Relaxed structures: WMoS3Se

One point defect at a time was put into WMoS3Se: Se-on-S antisite (site 3 of 3); S-on-Se antisite. The perfect cell has 24 atoms. Its lattice was held, and the atoms relaxed.

WMoS3Se (P3m1), relaxed in r2SCAN+D3(BJ) (VASP):
{"group": "P3m1", "cell": {"a": 3.199, "c": 12.534}, "sites": [["Mo", "1c", "2/3", "1/3", 0.7574], ["S", "1a", 0, 0, 0.8796], ["S", "1c", "2/3", "1/3", 0.1234], ["S", "1c", "2/3", "1/3", 0.3709], ["Se", "1a", 0, 0, 0.6214], ["W", "1a", 0, 0, 0.2472]]}

A neutral Se-on-S antisite (site 3 of 3) in WMoS3Se (P3m1), 24-atom cell, relaxed in r2SCAN+D3(BJ) (VASP):
{"group": "P3m1", "cell": {"a": 6.399, "c": 12.534}, "sites": [["Mo", "1a", 0, 0, 0.2434], ["Mo", "3d", 0.5001, 0.0002, 0.2436], ["S", "1a", 0, 0, 0.6289], ["S", "1c", "2/3", "1/3", 0.1213], ["S", "3d", 0, 0.5, 0.8743], ["S", "3d", 0.167, 0.334, 0.1216], ["S", "3d", 0.5002, 0.0005, 0.6267], ["Se", "1a", 0, 0, 0.8872], ["Se", "1c", "2/3", "1/3", 0.3796], ["Se", "3d", 0.1666, 0.3331, 0.3795], ["W", "1c", "2/3", "1/3", 0.7507], ["W", "3d", 0.168, 0.336, 0.7507]]}

A neutral Se-on-S antisite (site 3 of 3) in WMoS3Se (P3m1), 24-atom cell, relaxed in PBE+D3(BJ) (VASP):
{"group": "P3m1", "cell": {"a": 6.362, "c": 12.272}, "sites": [["Mo", "1a", 0, 0, 0.2431], ["Mo", "3d", 0.5001, 0.0002, 0.2434], ["S", "1a", 0, 0, 0.6249], ["S", "1c", "2/3", "1/3", 0.1176], ["S", "3d", 0, 0.5, 0.8781], ["S", "3d", 0.1671, 0.3341, 0.118], ["S", "3d", 0.5003, 0.0005, 0.6227], ["Se", "1a", 0, 0, 0.8916], ["Se", "1c", "2/3", "1/3", 0.3838], ["Se", "3d", 0.1665, 0.3331, 0.3836], ["W", "1c", "2/3", "1/3", 0.7506], ["W", "3d", 0.1679, 0.3358, 0.7504]]}

A neutral S-on-Se antisite in WMoS3Se (P3m1), 24-atom cell, relaxed in r2SCAN+D3(BJ) (VASP):
{"group": "P3m1", "cell": {"a": 6.399, "c": 12.534}, "sites": [["Mo", "1b", "1/3", "2/3", 0.2441], ["Mo", "3d", 0.3306, 0.1653, 0.2442], ["S", "1a", 0, 0, 0.1199], ["S", "1a", 0, 0, 0.3671], ["S", "1b", "1/3", "2/3", 0.6288], ["S", "1b", "1/3", "2/3", 0.8761], ["S", "3d", 0.3329, 0.1664, 0.6286], ["S", "3d", 0.3335, 0.1667, 0.8762], ["S", "3d", 0.5002, 0.0003, 0.1223], ["Se", "3d", 0.5, 0.0001, 0.3802], ["W", "1a", 0, 0, 0.7525], ["W", "3d", 0.5001, 0.0001, 0.7523]]}

A neutral S-on-Se antisite in WMoS3Se (P3m1), 24-atom cell, relaxed in PBE+D3(BJ) (VASP):
{"group": "P3m1", "cell": {"a": 6.362, "c": 12.272}, "sites": [["Mo", "1b", "1/3", "2/3", 0.2439], ["Mo", "3d", 0.3306, 0.1653, 0.2441], ["S", "1a", 0, 0, 0.1165], ["S", "1a", 0, 0, 0.3708], ["S", "1b", "1/3", "2/3", 0.6248], ["S", "1b", "1/3", "2/3", 0.8799], ["S", "3d", 0.3328, 0.1664, 0.6246], ["S", "3d", 0.3335, 0.1668, 0.8799], ["S", "3d", 0.5002, 0.0004, 0.1187], ["Se", "3d", 0.5, 0.0001, 0.3844], ["W", "1a", 0, 0, 0.7524], ["W", "3d", 0.5001, 0.0001, 0.7522]]}
